Relaxed structures: AuTeI

Biaxial strain was applied to AuTeI in the (010) plane. Positive strain is tensile. The atoms and the rest of the lattice relaxed, so that the only stress is the imposed one.

AuTeI (P21/c), relaxed in PBE+D3(BJ) (VASP):
{"group": "P2_1/c", "cell": {"a": 7.042, "b": 7.549, "c": 7.422, "beta": 105.61}, "sites": [["Au", "4e", 0.4696, 0.1391, 0.232], ["I", "4e", 0.1685, 0.0878, 0.3881], ["Te", "4e", 0.313, 0.6354, 0.5118]]}

AuTeI (P21/c), -3% biaxial strain in the (010) plane, relaxed in PBE+D3(BJ) (VASP):
{"group": "P2_1/c", "cell": {"a": 6.832, "b": 7.819, "c": 7.199, "beta": 105.61}, "sites": [["Au", "4e", 0.4796, 0.1369, 0.2356], ["I", "4e", 0.1743, 0.0969, 0.4043], ["Te", "4e", 0.3018, 0.6288, 0.5196]]}

AuTeI (P21/c), -1.5% biaxial strain in the (010) plane, relaxed in PBE+D3(BJ) (VASP):
{"group": "P2_1/c", "cell": {"a": 6.937, "b": 7.683, "c": 7.31, "beta": 105.61}, "sites": [["Au", "4e", 0.474, 0.138, 0.2334], ["I", "4e", 0.1713, 0.0919, 0.3961], ["Te", "4e", 0.3076, 0.6325, 0.5155]]}

AuTeI (P21/c), +1.5% biaxial strain in the (010) plane, relaxed in PBE+D3(BJ) (VASP):
{"group": "P2_1/c", "cell": {"a": 7.149, "b": 7.422, "c": 7.533, "beta": 105.61}, "sites": [["Au", "4e", 0.4663, 0.1402, 0.2313], ["I", "4e", 0.1661, 0.0844, 0.3806], ["Te", "4e", 0.3182, 0.6378, 0.5083]]}

AuTeI (P21/c), +3% biaxial strain in the (010) plane, relaxed in PBE+D3(BJ) (VASP):
{"group": "P2_1/c", "cell": {"a": 7.254, "b": 7.303, "c": 7.644, "beta": 105.61}, "sites": [["Au", "4e", 0.4642, 0.1411, 0.231], ["I", "4e", 0.1646, 0.0818, 0.3735], ["Te", "4e", 0.3228, 0.6397, 0.5053]]}

AuTeI (P21/c), +3% biaxial strain in the (010) plane, other dimensions held, relaxed in PBE+D3(BJ) (VASP):
{"group": "P2_1/c", "cell": {"a": 7.254, "b": 7.548, "c": 7.644, "beta": 105.61}, "sites": [["Au", "4e", 0.4631, 0.1389, 0.2286], ["I", "4e", 0.1707, 0.0765, 0.3795], ["Te", "4e", 0.3277, 0.6407, 0.5114]]}
